Orthorhombic CuGaPCl from first principles

The starting structure is that of CuGaS2 (I-42d), with S replaced by equal parts of P and Cl in one ordered arrangement.

Structure relaxed by PBE in the program VASP. Relaxed separately: the machine-learned potential SevenNet-l3i5+D3(BJ).

Computing times, on virtual CPUs of a shared server
Method | k-points | One run
PBE (VASP) | 6×6×6 | not given
r2SCAN+D3(BJ) (GPAW) | 6×6×6 | 8.2 min on 4 CPUs
SevenNet-l3i5+D3(BJ) | n/a | under 1 s on 1 CPU
One run is the wall time to compute the 8-atom cell from scratch, at fixed geometry with those k-points, plus any analysis of its bands, orbitals and charges, which differs between methods.

The formation energy's elemental references include orthorhombic P.

data_CuGaPCl
_symmetry_space_group_name_H-M 'I212121'
_symmetry_Int_Tables_number 24
_cell_length_a 5.649
_cell_length_b 5.789
_cell_length_c 10.735
_cell_angle_alpha 90
_cell_angle_beta 90
_cell_angle_gamma 90
loop_
_atom_site_label
_atom_site_fract_x
_atom_site_fract_y
_atom_site_fract_z
P1 0.237 0 0.25
Cl1 0.25 0.468 0
Cu1 0 0.25 0.3438
Ga1 0 0.25 0.844

Ga has 2 Cl at 2.53 and 2 P at 2.31 Å; Cu has 2 Cl at 2.73 and 2 P at 2.21 Å.

Method | Formation energy (eV/atom) | Bulk modulus (GPa)
PBE | −0.345 | n/a
SevenNet-l3i5+D3(BJ) | −0.272 | 41

At 0 K, PBE finds a vibration that is very soft or unstable.